Magnetic moments of SrSm3Ni2O8 (Amm2)

The starting structure is Materials Project mp-1218013.

Method
VASP relaxed the atoms and the lattice in PBE+U, with PBE PAW potentials (O, Ni_pv, Sr_sv, Sm_3), a 520 eV cutoff, Gaussian smearing of 0.05 eV, U = 6.2 eV on Ni d and 4×5×5 k-points along the computed cell's own vectors. r2SCAN was run once at that geometry, with no U, from the same starting spins. The spins are collinear and spin–orbit coupling is left out, so no moment has an orbital part. An atom's moment is the part within a sphere round it, so the atoms' moments needn't add up to the cell's. In a test, such moments on V to Ni lay typically 0.2 to 0.4 μB from measured ordered moments. In a test, a search of spin orders like the one below ended with antiparallel spins for three in four known antiferromagnets, and with parallel ones for seven in eight ferromagnets.

Computing times, on virtual CPUs of a shared Intel Xeon server
Method | k-points | Work | Runs | Total CPU time
PBE+U (VASP) | 4×5×5 | 1 cell of 14 atoms, relaxed | 12 | 4.8 h
r2SCAN (VASP) | 4×5×5 | 1 cell of 14 atoms, fixed geometry | 1 | 31 min
A total includes any relaxation, mostly from another method's geometry, and further runs for band edges, spin states, other properties or references, whose cells and meshes can differ.

A machine-learned potential finds that the relaxed structure, once disturbed, distorts and gains about 20 meV per atom or more. The 4f electrons of Sm are frozen in the core, as in Sm³⁺, so no computed moment includes theirs. By Hund's rules the free ion has 0.71 μB, from spin and orbit together, and a crystal's field can lower that. The PBE+U formation energy is against the pure elements, each relaxed by the same method but with no U on Ni. It includes the fitted corrections of Wang et al. (2021) that the Materials Project uses: −0.687 eV for each O and −2.541 eV for each Ni. In a test on known compounds, such values lay typically 0.05 eV per atom from measured enthalpies, and over 0.18 in one case of ten. It doesn't show whether the crystal is stable against other compounds.

Structure
The crystal is orthorhombic, Amm2 (No. 38), with a = 5.371 Å, b = 5.338 Å, c = 12.400 Å. These and the sites are of the conventional cell, and the computed one has 14 atoms.

Element | Site | Position | Spin moment in PBE+U, without the 4f electrons of Sm (μB) | Spin moment in r2SCAN, without the 4f electrons of Sm (μB)
O | 2b | 1/2, 0, 0.6812 | 0.05 | 0.07
O | 2a | 0, 0, 0.1640 | 0.00 | 0.06
O | 2a | 0, 0, 0.8222 | 0.02 | 0.04
O | 2b | 1/2, 0, 0.3230 | 0.06 | 0.10
O | 8f | 0.2603, 0.2493, 0.0054 | −0.04 | 0.02
Ni | 2b | 1/2, 0, 0.4964 | 1.37 | 1.17
Ni | 2a | 0, 0, 0.9967 | 1.64 | 1.45
Sr | 2a | 0, 0, 0.3561 | 0.00 | 0.00
Sm | 2b | 1/2, 0, 0.8632 | 0.01 | 0.01
Sm | 2b | 1/2, 0, 0.1390 | 0.01 | 0.01
Sm | 2a | 0, 0, 0.6365 | 0.01 | 0.00

Results
Net spin moment of the 14-atom cell, without the 4f electrons of Sm: PBE+U gives 3.00 μB, r2SCAN gives 3.00 μB
Formation energy: PBE+U gives −2.842 eV/atom
Volume: PBE+U gives 12.70 Å³ per atom

In PBE+U the state given has parallel spins, and a gap at the computed k-points. Its spins started with sizes of 3 μB on Ni. The crystal was first relaxed from a start with parallel spins, and two other patterns of signs were then tried at that geometry. The first state is the one given. The nearest other had antiparallel spins that cancel, and lay within 1 meV per atom of Ni of it, above or below. So small a difference leaves the true order open. The relaxation kept the symmetry of the atoms and their starting spins. Any distortions of under 0.02 Å were then averaged out.